Relaxed structures: ZrTiPt2Si4

One point defect at a time was put into ZrTiPt2Si4: Si vacancy (site 1 of 4); Zr vacancy. The perfect cell has 32 atoms. Its lattice was held, and the atoms relaxed.

ZrTiPt2Si4 (Pm), relaxed in PBE (VASP):
{"group": "Pm", "cell": {"a": 5.259, "b": 4.056, "c": 5.75, "beta": 90.23}, "sites": [["Pt", "1a", 0.3586, 0, 0.3506], ["Pt", "1b", 0.869, 0.5, 0.1442], ["Si", "1a", 0.6402, 0, 0.9839], ["Si", "1a", 0.8673, 0, 0.4064], ["Si", "1b", 0.1411, 0.5, 0.5308], ["Si", "1b", 0.3501, 0.5, 0.0858], ["Ti", "1a", 0.1367, 0, 0.8377], ["Zr", "1b", 0.637, 0.5, 0.6607]]}

A neutral Si vacancy (site 1 of 4) in ZrTiPt2Si4 (Pm), 32-atom cell, relaxed in PBE (VASP):
31
Lattice="0 8.1112 0 -5.2458 -4.0556 5.7406 5.2731 4.0556 5.7586" pbc="T T T"
Pt 0.666 2.028 0.82
Pt -1.824 -0.051 1.999
Pt -1.824 4.107 1.999
Si 0.696 4.067 2.303
Si 0.696 8.1 2.303
Si -0.722 2.028 3.141
Si -0.719 6.083 3.05
Zr -3.321 2.028 3.742
Zr 1.955 2.028 3.723
Zr -3.353 -2.028 3.769
Zr 1.913 6.083 3.797
Ti -0.71 -0.087 4.852
Ti -0.71 4.142 4.852
Si -3.334 -0.032 5.625
Si -3.334 4.088 5.625
Si 1.903 4.02 5.667
Si 1.903 8.146 5.667
Si 3.496 10.139 6.134
Si -1.762 2.028 6.154
Si 3.39 6.083 6.318
Pt -4.522 2.028 6.485
Si -1.721 6.083 6.529
Pt 0.813 6.083 6.525
Pt 0.749 2.028 6.618
Pt -1.918 0.047 7.784
Pt -1.918 4.008 7.784
Si 0.516 4.194 8.136
Si 0.516 7.972 8.136
Si -0.705 2.028 8.749
Ti -0.724 0.117 10.558
Ti -0.724 3.939 10.558

A neutral Zr vacancy in ZrTiPt2Si4 (Pm), 32-atom cell, relaxed in PBE (VASP):
31
Lattice="0 8.1112 0 -5.2458 -4.0556 5.7406 5.2731 4.0556 5.7586" pbc="T T T"
Pt 0.817 2.028 0.899
Pt 0.626 6.083 0.851
Pt -1.834 -0.023 2.015
Pt -1.834 4.078 2.015
Si 0.783 3.984 2.47
Si 0.783 8.182 2.47
Si -0.745 6.083 3.016
Si -0.671 2.028 3.063
Zr -3.367 -2.028 3.791
Zr -3.409 2.028 3.771
Zr 1.895 6.083 3.762
Ti -0.732 -0.031 4.823
Ti -0.732 4.086 4.823
Si 1.893 3.987 5.452
Si 1.893 8.18 5.452
Si -3.376 0.026 5.68
Si -3.376 4.03 5.68
Si 3.479 10.139 5.921
Si -1.729 2.028 6.242
Si -1.794 6.083 6.267
Si 3.297 6.083 6.383
Pt 0.876 2.028 6.528
Pt 0.765 6.083 6.521
Pt -1.841 -0.047 7.782
Pt -1.841 4.103 7.782
Si 0.698 4.097 8.027
Si 0.698 8.07 8.027
Si -0.711 2.028 8.709
Si -1.045 6.083 9.246
Ti -0.746 0.22 10.601
Ti -0.746 3.836 10.601
